Relaxed structures: La2Pd2ZnSn

In La2Pd2ZnSn, every Pd atom was replaced by Cu or Ag. Each began in the structure of La2Pd2ZnSn, and the atoms and the lattice relaxed within its symmetry.

La2Ag2ZnSn (Pc), held on the lattice of La2Pd2ZnSn, relaxed in PBEsol:
{"group": "Pc", "cell": {"a": 5.946, "b": 5.868, "c": 8.601, "beta": 114.26}, "sites": [["Ag", "2a", 0.1161, 0.3779, 0.2134], ["Ag", "2a", 0.8975, 0.1671, 0.7834], ["La", "2a", 0.273, 0.1059, 0.6233], ["La", "2a", 0.726, 0.3727, 0.3767], ["Sn", "2a", 0.6864, 0.1277, 0.0187], ["Zn", "2a", 0.301, 0.3956, 0.9844]]}
